Relaxed structures: Mg2Ni3P

A uniaxial stress strained Mg2Ni3P along [0001]. Positive strain is tensile. Indices refer to the conventional cell of the ordered crystal (R-3m). The atoms and the rest of the lattice relaxed, so that the only stress is the imposed one.

Mg2Ni3P (R-3m), +0.5% uniaxial strain along [0001], relaxed in PBE (VASP):
{"group": "R-3m", "cell": {"a": 4.982, "c": 10.906}, "sites": [["Mg", "6c", 0, 0, 0.374], ["Ni", "9d", 0, 0.5, 0.5], ["P", "3a", 0, 0, 0]]}

Mg2Ni3P (R-3m), +1% uniaxial strain along [0001], relaxed in PBE (VASP):
{"group": "R-3m", "cell": {"a": 4.976, "c": 10.96}, "sites": [["Mg", "6c", 0, 0, 0.3741], ["Ni", "9d", 0, 0.5, 0.5], ["P", "3a", 0, 0, 0]]}

Mg2Ni3P (R-3m), +1.5% uniaxial strain along [0001], relaxed in PBE (VASP):
{"group": "R-3m", "cell": {"a": 4.97, "c": 11.014}, "sites": [["Mg", "6c", 0, 0, 0.3743], ["Ni", "9d", 0, 0.5, 0.5], ["P", "3a", 0, 0, 0]]}

Mg2Ni3P (R-3m), +1.5% uniaxial strain along [0001], other dimensions held, relaxed in PBE (VASP):
{"group": "R-3m", "cell": {"a": 4.989, "c": 11.014}, "sites": [["Mg", "6c", 0, 0, 0.3741], ["Ni", "9d", 0, 0.5, 0.5], ["P", "3a", 0, 0, 0]]}
